Trigonal Ho2Y2Ni9Ge5 from first principles

The starting structure is that of Y4Rh9Si5 (R-3m), with the Y on one of its sites replaced by Ho, Rh replaced by Ni, and Si replaced by Ge.

VASP relaxed the atoms and the lattice in PBE, with PBE PAW potentials (Ni_pv, Ge_d, Y_sv, Ho_3), a 520 eV cutoff, Gaussian smearing of 0.1 eV and 6×6×6 k-points along the computed cell's own vectors. The spins are collinear and spin–orbit coupling is left out, so no moment has an orbital part. An atom's moment is the part within a sphere round it, so the atoms' moments needn't add up to the cell's.

Computing times, on virtual CPUs of a shared server
Method | k-points | Work | Runs | Total CPU time
PBE (VASP) | 6×6×6 | 1 cell of 18 atoms, relaxed | 4 | 8.7 h
A total includes any relaxation, mostly from another method's geometry, and further runs for band edges, spin states, other properties or references, whose cells and meshes can differ.

The 4f electrons of Ho are frozen in the core, as in Ho³⁺, so no computed moment includes theirs. By Hund's rules the free ion has 10 μB, from spin and orbit together, and a crystal's field can lower that. The PBE formation energy is against the pure elements, each relaxed by the same method, and has no fitted corrections. In a test on known compounds, such values lay typically 0.05 eV per atom from measured enthalpies, and over 0.18 in one case of ten. It doesn't show whether the crystal is stable against other compounds.

The crystal is trigonal (R-3m). Its 18-atom cell in fractional coordinates:
a, b, c = 5.244, 5.244, 11.936 Å; α, β, γ = 102.69°, 102.69°, 60°
Ni 0.8944 0.3893 0.6731
Ni 0.6107 0.6107 0.3269
Ni 0.5 0 0
Ni 0.6107 0.1056 0.3269
Ni 0 0.5 0
Ni 0.3893 0.3893 0.6731
Ni 0.5 0.5 0
Ni 0.1056 0.6107 0.3269
Ni 0.3893 0.8944 0.6731
Ge 0.7218 0.7218 0.1654
Ge 0.5 0.5 0.5
Ge 0.6117 0.6117 0.835
Ge 0.2782 0.2782 0.8346
Ge 0.3883 0.3883 0.165
Y 0.1476 0.1476 0.4428
Y 0.8524 0.8524 0.5572
Ho 0.0496 0.0496 0.1489
Ho 0.9504 0.9504 0.8511

Spin moments in μB, without the 4f electrons of Ho, in the same order of atoms:
PBE: 0.00 0.00 0.00 0.00 0.00 0.00 0.00 0.00 0.00 0.00 0.00 0.00 0.00 0.00 0.00 0.00 0.00 0.00

Net spin moment of the 18-atom cell, without the 4f electrons of Ho: PBE gives 0.00 μB
Formation energy: PBE gives −0.561 eV/atom
Volume: PBE gives 15.28 Å³ per atom

In PBE the state given has no atom with a moment of 0.1 μB or more, and no gap or one of under 0.1 eV. Its spins started with sizes of 1.5 μB on Ni. The crystal was first relaxed from a start with parallel spins, and two other patterns of signs were then tried at that geometry. Both ended with much the same moments as the first. An order that wasn't tried may lie lower. The relaxation kept the symmetry of the atoms and their starting spins. Any distortions of under 0.02 Å were then averaged out.